Relaxed structures: Sc2Pd2Ag

Films of Sc2Pd2Ag with (100) faces were cut to different thicknesses. Each has the bulk's composition, and bare surfaces. Indices refer to the conventional cell of the ordered crystal (P4/mbm). The in-plane lattice was held at the bulk's, and all atoms relaxed.

The (100) surface of Sc2Pd2Ag (P4/mbm), 3.7 Å film, relaxed in r2SCAN:
5
Lattice="7.4118 0 0 0 3.3503 0 0 0 15.4671" pbc="T T F"
Pd 2.685 1.675 6.555
Sc 4.955 0 6.92
Ag 0 1.675 7.734
Sc 2.456 0 8.547
Pd 4.727 1.675 8.912

The (100) surface of Sc2Pd2Ag (P4/mbm), 3.7 Å film, relaxed in PBEsol:
5
Lattice="7.3451 0 0 0 3.3213 0 0 0 15.4671" pbc="T T F"
Pd 2.643 1.661 6.61
Sc 4.91 0 6.885
Ag 0 1.661 7.734
Sc 2.435 0 8.582
Pd 4.702 1.661 8.857

The (100) surface of Sc2Pd2Ag (P4/mbm), 7.3 Å film, relaxed in r2SCAN:
10
Lattice="7.4118 0 0 0 3.3503 0 0 0 19.1396" pbc="T T F"
Sc 4.933 0 6.722
Pd 2.732 1.675 6.711
Ag 7.396 1.675 7.75
Pd 4.689 1.675 8.731
Sc 2.485 0 8.899
Sc 6.191 0 10.241
Pd 0.983 1.675 10.409
Ag 3.69 1.675 11.39
Sc 1.228 0 12.418
Pd 6.438 1.675 12.428

The (100) surface of Sc2Pd2Ag (P4/mbm), 7.3 Å film, relaxed in PBEsol:
10
Lattice="7.3451 0 0 0 3.3213 0 0 0 19.1396" pbc="T T F"
Sc 4.892 0 6.725
Pd 2.699 1.661 6.736
Ag 7.337 1.661 7.789
Pd 4.649 1.661 8.717
Sc 2.457 0 8.906
Sc 6.13 0 10.234
Pd 0.977 1.661 10.423
Ag 3.665 1.661 11.35
Sc 1.22 0 12.414
Pd 6.372 1.661 12.403

The (100) surface of Sc2Pd2Ag (P4/mbm), 11.0 Å film, relaxed in r2SCAN:
15
Lattice="7.4118 0 0 0 3.3503 0 0 0 22.8122" pbc="T T F"
Sc 4.839 0 6.691
Pd 2.641 1.675 6.656
Ag 7.323 1.675 7.724
Pd 4.586 1.675 8.723
Sc 2.355 0 8.818
Sc 6.224 0 10.094
Pd 1 1.675 10.437
Ag 3.706 1.675 11.406
Pd 6.412 1.675 12.375
Sc 1.188 0 12.718
Sc 5.056 0 13.994
Pd 2.826 1.675 14.089
Ag 0.089 1.675 15.088
Sc 2.573 0 16.121
Pd 4.771 1.675 16.156

The (100) surface of Sc2Pd2Ag (P4/mbm), 11.0 Å film, relaxed in PBEsol:
15
Lattice="7.3451 0 0 0 3.3213 0 0 0 22.8122" pbc="T T F"
Sc 4.806 0 6.723
Pd 2.615 1.661 6.7
Ag 7.257 1.661 7.77
Pd 4.54 1.661 8.74
Sc 2.328 0 8.842
Sc 6.154 0 10.111
Pd 0.989 1.661 10.45
Ag 3.673 1.661 11.406
Pd 6.356 1.661 12.362
Sc 1.191 0 12.702
Sc 5.017 0 13.97
Pd 2.805 1.661 14.072
Ag 0.088 1.661 15.042
Sc 2.539 0 16.09
Pd 4.73 1.661 16.112

The (100) surface of Sc2Pd2Ag (P4/mbm), 14.7 Å film, relaxed in r2SCAN:
20
Lattice="7.4118 0 0 0 3.3503 0 0 0 26.4847" pbc="T T F"
Pd 2.685 1.675 6.628
Sc 4.89 0 6.699
Ag 7.346 1.675 7.722
Pd 4.605 1.675 8.711
Sc 2.371 0 8.777
Sc 6.258 0 10.104
Pd 1.066 1.675 10.417
Ag 3.757 1.675 11.4
Pd 6.494 1.675 12.371
Sc 1.293 0 12.647
Sc 4.999 0 13.838
Pd 2.788 1.675 14.114
Ag 0.051 1.675 15.085
Pd 4.772 1.675 16.067
Sc 2.552 0 16.381
Sc 6.077 0 17.708
Pd 0.899 1.675 17.774
Ag 3.64 1.675 18.763
Sc 1.184 0 19.786
Pd 6.391 1.675 19.857

The (100) surface of Sc2Pd2Ag (P4/mbm), 14.7 Å film, relaxed in PBEsol:
20
Lattice="7.3451 0 0 0 3.3213 0 0 0 26.4847" pbc="T T F"
Sc 4.851 0 6.738
Pd 2.655 1.661 6.691
Ag 7.285 1.661 7.785
Pd 4.566 1.661 8.737
Sc 2.352 0 8.824
Sc 6.187 0 10.136
Pd 1.052 1.661 10.449
Ag 3.726 1.661 11.409
Pd 6.437 1.661 12.38
Sc 1.286 0 12.654
Sc 4.959 0 13.83
Pd 2.765 1.661 14.104
Ag 0.054 1.661 15.076
Pd 4.724 1.661 16.036
Sc 2.515 0 16.349
Sc 6.024 0 17.661
Pd 0.893 1.661 17.748
Ag 3.612 1.661 18.7
Sc 1.179 0 19.746
Pd 6.328 1.661 19.794
